Relaxed structures: Cu3VTe4

In Cu3VTe4, a fraction x of the Cu atoms was replaced by Ag. Every composition used one cell of 8 atoms with 3 of these sites, and the atoms and the lattice relaxed.

Cu3VTe4 (P-43m), relaxed in SCAN (VASP):
{"group": "P-43m", "cell": {"a": 5.836}, "sites": [["Cu", "3c", 0, 0.5, 0.5], ["Te", "4e", 0.2476, 0.2476, 0.2476], ["V", "1b", 0.5, 0.5, 0.5]]}

Cu3VTe4 (P-43m), relaxed in AM05 (SIESTA):
{"group": "P-43m", "cell": {"a": 5.877}, "sites": [["Cu", "3c", 0, 0.5, 0.5], ["Te", "4e", 0.2457, 0.2457, 0.2457], ["V", "1b", 0.5, 0.5, 0.5]]}

Cu2AgVTe4 (P-42m), relaxed in PBEsol (VASP):
{"group": "P-42m", "cell": {"a": 5.838, "c": 6.184}, "sites": [["Ag", "1d", 0.5, 0.5, 0], ["Cu", "2f", 0, 0.5, 0.5], ["Te", "4n", 0.2408, 0.2408, 0.7341], ["V", "1b", 0.5, 0.5, 0.5]]}

Cu2AgVTe4 (P-42m), relaxed in LDA (GPAW):
{"group": "P-42m", "cell": {"a": 5.752, "c": 6.067}, "sites": [["Ag", "1d", 0.5, 0.5, 0], ["Cu", "2f", 0, 0.5, 0.5], ["Te", "4n", 0.239, 0.239, 0.7363], ["V", "1b", 0.5, 0.5, 0.5]]}

Cu2AgVTe4 (P-42m), relaxed in SCAN (VASP):
{"group": "P-42m", "cell": {"a": 5.865, "c": 6.24}, "sites": [["Ag", "1d", 0.5, 0.5, 0], ["Cu", "2f", 0, 0.5, 0.5], ["Te", "4n", 0.2434, 0.2434, 0.731], ["V", "1b", 0.5, 0.5, 0.5]]}

Cu2AgVTe4 (P-42m), relaxed in TM (VASP):
{"group": "P-42m", "cell": {"a": 5.822, "c": 6.169}, "sites": [["Ag", "1d", 0.5, 0.5, 0], ["Cu", "2f", 0, 0.5, 0.5], ["Te", "4n", 0.2386, 0.2386, 0.7356], ["V", "1b", 0.5, 0.5, 0.5]]}

Cu2AgVTe4 (P-42m), relaxed in AM05 (SIESTA):
{"group": "P-42m", "cell": {"a": 5.911, "c": 6.295}, "sites": [["Ag", "1d", 0.5, 0.5, 0], ["Cu", "2f", 0, 0.5, 0.5], ["Te", "4n", 0.2425, 0.2425, 0.7325], ["V", "1b", 0.5, 0.5, 0.5]]}

CuAg2VTe4 (P-42m), relaxed in AM05 (SIESTA):
{"group": "P-42m", "cell": {"a": 6.33, "c": 5.958}, "sites": [["Ag", "2f", 0, 0.5, 0.5], ["Cu", "1d", 0.5, 0.5, 0], ["Te", "4n", 0.2647, 0.2647, 0.2393], ["V", "1b", 0.5, 0.5, 0.5]]}

Ag3VTe4 (P-43m), relaxed in AM05 (SIESTA):
{"group": "P-43m", "cell": {"a": 6.378}, "sites": [["Ag", "3c", 0, 0.5, 0.5], ["Te", "4e", 0.2621, 0.2621, 0.2621], ["V", "1b", 0.5, 0.5, 0.5]]}
